Relaxed structures: CePO4

In CePO4, every Ce atom was replaced by Y, La, Nd or Lu. Each began in the structure of CePO4, and the atoms and the lattice relaxed within its symmetry.

CePO4 (P6222), spin-polarized, relaxed in PBEsol (VASP):
{"group": "P6_222", "cell": {"a": 7.134, "c": 6.377}, "sites": [["Ce", "3c", 0, 0.5, "2/3"], ["O", "12k", 0.1378, 0.4462, 0.3154], ["P", "3d", 0, 0.5, "1/6"]]}

YPO4 (P6222), relaxed in PBEsol (VASP):
{"group": "P6_222", "cell": {"a": 6.855, "c": 6.224}, "sites": [["O", "12k", 0.141, 0.443, 0.3202], ["P", "3d", 0, 0.5, "1/6"], ["Y", "3c", 0, 0.5, "2/3"]]}

LaPO4 (P6222), relaxed in PBEsol (VASP):
{"group": "P6_222", "cell": {"a": 7.201, "c": 6.421}, "sites": [["La", "3c", 0, 0.5, "2/3"], ["O", "12k", 0.137, 0.447, 0.3143], ["P", "3d", 0, 0.5, "1/6"]]}

NdPO4 (P6222), spin-polarized, relaxed in PBEsol (VASP):
{"group": "P6_222", "cell": {"a": 7.068, "c": 6.317}, "sites": [["Nd", "3c", 0, 0.5, "2/3"], ["O", "12k", 0.1383, 0.4456, 0.3176], ["P", "3d", 0, 0.5, "1/6"]]}

LuPO4 (P6222), relaxed in PBEsol (VASP):
{"group": "P6_222", "cell": {"a": 6.763, "c": 6.191}, "sites": [["Lu", "3c", 0, 0.5, "2/3"], ["O", "12k", 0.1419, 0.4415, 0.3213], ["P", "3d", 0, 0.5, "1/6"]]}

LuPO4 (P6222), relaxed in PBE+D4 (CP2K):
{"group": "P6_222", "cell": {"a": 6.782, "c": 6.23}, "sites": [["Lu", "3c", 0, 0.5, "2/3"], ["O", "12k", 0.1411, 0.4405, 0.3214], ["P", "3d", 0, 0.5, "1/6"]]}

LuPO4 (P6222), held on the lattice of CePO4, relaxed in PBEsol (VASP):
{"group": "P6_222", "cell": {"a": 7.134, "c": 6.377}, "sites": [["Lu", "3c", 0, 0.5, "2/3"], ["O", "12k", 0.1413, 0.451, 0.3199], ["P", "3d", 0, 0.5, "1/6"]]}
